Trigonal Mo3Fe3Sn2 from first principles

This crystal was derived from Mo3Fe3Ga2 (C2/m; itself made from Mn3Ga by substitution) by replacing Ga by Sn.

PBEsol: plane-wave DFT (VASP), gave the structure
MACE-MPA-0: machine-learned potential, relaxed for itself
LAK: meta-GGA DFT (VASP), at the PBEsol geometry

Computing times, on virtual CPUs of a shared server
Method | k-points | One run
PBEsol (VASP) | 11×11×11 | 2.8 min on 12 CPUs
LAK (VASP) | 11×11×11 | 9.4 min on 16 CPUs
MACE-MPA-0 | n/a | under 1 s on 1 CPU
One run is the wall time to compute the 8-atom cell from scratch, at fixed geometry with those k-points, plus any analysis of its bands, orbitals and charges, which differs between methods.

The density of states is a broadened average over interpolated bands, and can be 20% or more from the value at the Fermi level itself. The spins were started parallel, and another order may lie lower.

Property | PBEsol | MACE-MPA-0 | LAK
Formation energy (eV/atom) | 0.169 | 0.196 | n/a
Spin moment per atom (μB) | 0.65 | n/a | 0.82
Volume per atom (Å³) | 14.61 | 14.90 | n/a
Bulk modulus (GPa) | n/a | 182 | n/a
Density of states at E_F (states/eV per atom) | 0.81 | n/a | 0.68

It has no band gap in PBEsol, and the states at the Fermi level are mainly Fe d and Mo d.

At 0 K, MACE-MPA-0 finds it unstable, with imaginary vibration in a supercell of 32 atoms (down to 35i cm⁻¹). In PBEsol it is unstable against its elements.

data_Mo3Fe3Sn2
_symmetry_space_group_name_H-M 'R-3m'
_symmetry_Int_Tables_number 166
_cell_length_a 4.364
_cell_length_b 4.364
_cell_length_c 21.258
_cell_angle_alpha 90
_cell_angle_beta 90
_cell_angle_gamma 120
loop_
_atom_site_label
_atom_site_fract_x
_atom_site_fract_y
_atom_site_fract_z
Fe1 0 0 0.3806
Fe2 0 0 0.5
Sn1 0 0 0.2601
Mo1 0 0 0
Mo2 0 0 0.1311